Relaxed structures: InGeBi

In InGeBi, every Ge atom was replaced by Zn or Pb. Each began in the structure of InGeBi, and the atoms and the lattice relaxed within its symmetry.

InGeBi (Cm), relaxed in PBEsol:
{"group": "Cm", "cell": {"a": 6.564, "b": 5.75, "c": 8.413, "beta": 104.05}, "sites": [["Bi", "2a", 0.1419, 0.5, 0.682], ["Bi", "2a", 0.2336, 0.5, 0.2554], ["Ge", "2a", 0.3211, 0, 0.3252], ["Ge", "2a", 0.4246, 0, 0.9367], ["In", "2a", 0.0205, 0, 0.9931], ["In", "2a", 0.1077, 0, 0.5809]]}

InGeBi (Cm), relaxed in r2SCAN:
{"group": "Cm", "cell": {"a": 6.616, "b": 5.83, "c": 8.73, "beta": 105.58}, "sites": [["Bi", "2a", 0.1471, 0.5, 0.6933], ["Bi", "2a", 0.1954, 0.5, 0.2748], ["Ge", "2a", 0.2762, 0, 0.3022], ["Ge", "2a", 0.4521, 0, 0.9455], ["In", "2a", 0.0427, 0, 0.9786], ["In", "2a", 0.1359, 0, 0.5789]]}

InGeBi (Cm), relaxed in HSE06:
{"group": "Cm", "cell": {"a": 6.552, "b": 5.799, "c": 8.604, "beta": 104.17}, "sites": [["Bi", "2a", 0.1443, 0.5, 0.6879], ["Bi", "2a", 0.2171, 0.5, 0.2643], ["Ge", "2a", 0.2999, 0, 0.3113], ["Ge", "2a", 0.4382, 0, 0.9411], ["In", "2a", 0.0273, 0, 0.9873], ["In", "2a", 0.1225, 0, 0.5813]]}

InZnBi (Cm), unstable to distortion according to a learned potential, relaxed in r2SCAN (doubtful: it relaxed to a cell whose proportions differ from the given one's by over 8%):
{"group": "Cm", "cell": {"a": 7.311, "b": 6.046, "c": 7.218, "beta": 103.97}, "sites": [["Bi", "2a", 0.1039, 0.5, 0.6748], ["Bi", "2a", 0.2471, 0.5, 0.2583], ["In", "2a", 0.0225, 0, 0.9822], ["In", "2a", 0.1388, 0, 0.5872], ["Zn", "2a", 0.336, 0, 0.3022], ["Zn", "2a", 0.4012, 0, 0.9685]]}

InZnBi (Cm), unstable to distortion according to a learned potential, relaxed in HSE06:
{"group": "Cm", "cell": {"a": 8.013, "b": 5.821, "c": 6.899, "beta": 104.93}, "sites": [["Bi", "2a", 0.1229, 0.5, 0.7204], ["Bi", "2a", 0.2299, 0.5, 0.2507], ["In", "2a", 0.0354, 0, 0.0032], ["In", "2a", 0.1193, 0, 0.5357], ["Zn", "2a", 0.3704, 0, 0.9425], ["Zn", "2a", 0.3716, 0, 0.3208]]}

InPbBi (Cm), relaxed in r2SCAN:
{"group": "Cm", "cell": {"a": 6.862, "b": 6.253, "c": 8.883, "beta": 102.56}, "sites": [["Bi", "2a", 0.1428, 0.5, 0.6525], ["Bi", "2a", 0.3012, 0.5, 0.2628], ["In", "2a", 0.0883, 0, 0.6168], ["In", "2a", 0.4782, 0.5, 0.9674], ["Pb", "2a", 0.2983, 0, 0.325], ["Pb", "2a", 0.4406, 0, 0.9487]]}

InPbBi (Cm), relaxed in HSE06:
{"group": "Cm", "cell": {"a": 6.776, "b": 6.231, "c": 8.965, "beta": 102.69}, "sites": [["Bi", "2a", 0.1362, 0.5, 0.6565], ["Bi", "2a", 0.3056, 0.5, 0.2621], ["In", "2a", 0.0829, 0, 0.612], ["In", "2a", 0.4786, 0.5, 0.9684], ["Pb", "2a", 0.3076, 0, 0.3246], ["Pb", "2a", 0.4384, 0, 0.9495]]}
